Relaxed structures: Zn2SeTe

Hydrostatic pressure was applied to Zn2SeTe. The atoms and the lattice relaxed at each pressure.

Zn2SeTe (P3m1), relaxed in HSE06:
{"group": "P3m1", "cell": {"a": 4.187, "c": 20.597}, "sites": [["Se", "1a", 0, 0, 0.2922], ["Se", "1c", "2/3", "1/3", 0.1353], ["Se", "1c", "2/3", "1/3", 0.449], ["Te", "1a", 0, 0, 0.6147], ["Te", "1a", 0, 0, 0.9674], ["Te", "1c", "2/3", "1/3", 0.791], ["Zn", "1a", 0, 0, 0.1718], ["Zn", "1a", 0, 0, 0.4853], ["Zn", "1a", 0, 0, 0.8388], ["Zn", "1c", "2/3", "1/3", 0.0154], ["Zn", "1c", "2/3", "1/3", 0.3286], ["Zn", "1c", "2/3", "1/3", 0.6624]]}

Zn2SeTe (P3m1), at 0.5 GPa, relaxed in HSE06:
{"group": "P3m1", "cell": {"a": 4.174, "c": 20.539}, "sites": [["Se", "1a", 0, 0, 0.2922], ["Se", "1c", "2/3", "1/3", 0.1354], ["Se", "1c", "2/3", "1/3", 0.449], ["Te", "1a", 0, 0, 0.6146], ["Te", "1a", 0, 0, 0.9674], ["Te", "1c", "2/3", "1/3", 0.791], ["Zn", "1a", 0, 0, 0.1718], ["Zn", "1a", 0, 0, 0.4852], ["Zn", "1a", 0, 0, 0.8388], ["Zn", "1c", "2/3", "1/3", 0.0155], ["Zn", "1c", "2/3", "1/3", 0.3286], ["Zn", "1c", "2/3", "1/3", 0.6624]]}

Zn2SeTe (P3m1), at 0.5 GPa, relaxed in PBEsol:
{"group": "P3m1", "cell": {"a": 4.121, "c": 20.305}, "sites": [["Se", "1a", 0, 0, 0.2922], ["Se", "1c", "2/3", "1/3", 0.1354], ["Se", "1c", "2/3", "1/3", 0.449], ["Te", "1a", 0, 0, 0.6145], ["Te", "1a", 0, 0, 0.9672], ["Te", "1c", "2/3", "1/3", 0.7909], ["Zn", "1a", 0, 0, 0.1717], ["Zn", "1a", 0, 0, 0.4853], ["Zn", "1a", 0, 0, 0.839], ["Zn", "1c", "2/3", "1/3", 0.0155], ["Zn", "1c", "2/3", "1/3", 0.3285], ["Zn", "1c", "2/3", "1/3", 0.6626]]}

Zn2SeTe (P3m1), at 1 GPa, relaxed in HSE06:
{"group": "P3m1", "cell": {"a": 4.161, "c": 20.483}, "sites": [["Se", "1a", 0, 0, 0.2922], ["Se", "1c", "2/3", "1/3", 0.1355], ["Se", "1c", "2/3", "1/3", 0.449], ["Te", "1a", 0, 0, 0.6145], ["Te", "1a", 0, 0, 0.9673], ["Te", "1c", "2/3", "1/3", 0.7909], ["Zn", "1a", 0, 0, 0.1718], ["Zn", "1a", 0, 0, 0.4852], ["Zn", "1a", 0, 0, 0.8389], ["Zn", "1c", "2/3", "1/3", 0.0156], ["Zn", "1c", "2/3", "1/3", 0.3285], ["Zn", "1c", "2/3", "1/3", 0.6624]]}

Zn2SeTe (P3m1), at 1 GPa, relaxed in PBEsol:
{"group": "P3m1", "cell": {"a": 4.109, "c": 20.253}, "sites": [["Se", "1a", 0, 0, 0.2922], ["Se", "1c", "2/3", "1/3", 0.1355], ["Se", "1c", "2/3", "1/3", 0.449], ["Te", "1a", 0, 0, 0.6144], ["Te", "1a", 0, 0, 0.9672], ["Te", "1c", "2/3", "1/3", 0.7908], ["Zn", "1a", 0, 0, 0.1717], ["Zn", "1a", 0, 0, 0.4852], ["Zn", "1a", 0, 0, 0.839], ["Zn", "1c", "2/3", "1/3", 0.0156], ["Zn", "1c", "2/3", "1/3", 0.3285], ["Zn", "1c", "2/3", "1/3", 0.6626]]}

Zn2SeTe (P3m1), at 1 GPa, relaxed in r2SCAN:
{"group": "P3m1", "cell": {"a": 4.138, "c": 20.389}, "sites": [["Se", "1a", 0, 0, 0.2921], ["Se", "1c", "2/3", "1/3", 0.1354], ["Se", "1c", "2/3", "1/3", 0.4488], ["Te", "1a", 0, 0, 0.6144], ["Te", "1a", 0, 0, 0.9673], ["Te", "1c", "2/3", "1/3", 0.7909], ["Zn", "1a", 0, 0, 0.1718], ["Zn", "1a", 0, 0, 0.4852], ["Zn", "1a", 0, 0, 0.839], ["Zn", "1c", "2/3", "1/3", 0.0156], ["Zn", "1c", "2/3", "1/3", 0.3285], ["Zn", "1c", "2/3", "1/3", 0.6625]]}

Zn2SeTe (P3m1), at 2 GPa, relaxed in HSE06:
{"group": "P3m1", "cell": {"a": 4.137, "c": 20.378}, "sites": [["Se", "1a", 0, 0, 0.2923], ["Se", "1c", "2/3", "1/3", 0.1356], ["Se", "1c", "2/3", "1/3", 0.449], ["Te", "1a", 0, 0, 0.6143], ["Te", "1a", 0, 0, 0.9673], ["Te", "1c", "2/3", "1/3", 0.7908], ["Zn", "1a", 0, 0, 0.1718], ["Zn", "1a", 0, 0, 0.485], ["Zn", "1a", 0, 0, 0.839], ["Zn", "1c", "2/3", "1/3", 0.0157], ["Zn", "1c", "2/3", "1/3", 0.3285], ["Zn", "1c", "2/3", "1/3", 0.6625]]}

Zn2SeTe (P3m1), at 2 GPa, relaxed in PBEsol:
{"group": "P3m1", "cell": {"a": 4.086, "c": 20.156}, "sites": [["Se", "1a", 0, 0, 0.2923], ["Se", "1c", "2/3", "1/3", 0.1356], ["Se", "1c", "2/3", "1/3", 0.449], ["Te", "1a", 0, 0, 0.6142], ["Te", "1a", 0, 0, 0.9672], ["Te", "1c", "2/3", "1/3", 0.7907], ["Zn", "1a", 0, 0, 0.1717], ["Zn", "1a", 0, 0, 0.4851], ["Zn", "1a", 0, 0, 0.8391], ["Zn", "1c", "2/3", "1/3", 0.0158], ["Zn", "1c", "2/3", "1/3", 0.3284], ["Zn", "1c", "2/3", "1/3", 0.6627]]}

Zn2SeTe (P3m1), at 2 GPa, relaxed in r2SCAN:
{"group": "P3m1", "cell": {"a": 4.115, "c": 20.29}, "sites": [["Se", "1a", 0, 0, 0.2922], ["Se", "1c", "2/3", "1/3", 0.1355], ["Se", "1c", "2/3", "1/3", 0.4488], ["Te", "1a", 0, 0, 0.6142], ["Te", "1a", 0, 0, 0.9673], ["Te", "1c", "2/3", "1/3", 0.7908], ["Zn", "1a", 0, 0, 0.1718], ["Zn", "1a", 0, 0, 0.4851], ["Zn", "1a", 0, 0, 0.8391], ["Zn", "1c", "2/3", "1/3", 0.0158], ["Zn", "1c", "2/3", "1/3", 0.3285], ["Zn", "1c", "2/3", "1/3", 0.6626]]}
